Relaxed structures: TaSnSe4

Sheets with different numbers of (100) layers were taken from layered TaSnSe4, stacked as in the bulk. Indices refer to the conventional cell of the ordered crystal (P2/m). On the hexagonal axes of the simpler crystal in which Ta and Sn aren't told apart, (100) is of the type {0001}. Each sheet stands free in vacuum, and its atoms and in-plane lattice relaxed.

A sheet of TaSnSe4 (P2/m), 1 layer, relaxed in PBE+D3(BJ) (GPAW):
6
Lattice="6.7356 0 0 0 3.6427 0 0 0 16.1431" pbc="T T F"
Se 2.063 0 6.5
Se 5.683 1.821 6.518
Ta 0 0 8.072
Sn 3.368 1.821 8.072
Se 4.673 0 9.643
Se 1.053 1.821 9.625

A sheet of TaSnSe4 (P2/m), 2 layers, relaxed in PBE+D3(BJ) (GPAW):
12
Lattice="6.7433 0 0 0 3.6415 0 0 0 22.0543" pbc="T T F"
Se 2.021 0 6.475
Se 5.752 1.821 6.524
Sn 3.397 1.821 7.94
Ta 6.727 0 8.164
Se 4.647 0 9.61
Se 1.106 1.821 9.624
Se 2.232 0 12.444
Se 5.773 1.821 12.43
Ta 0.151 0 13.89
Sn 3.481 1.821 14.115
Se 1.126 1.821 15.531
Se 4.857 0 15.579
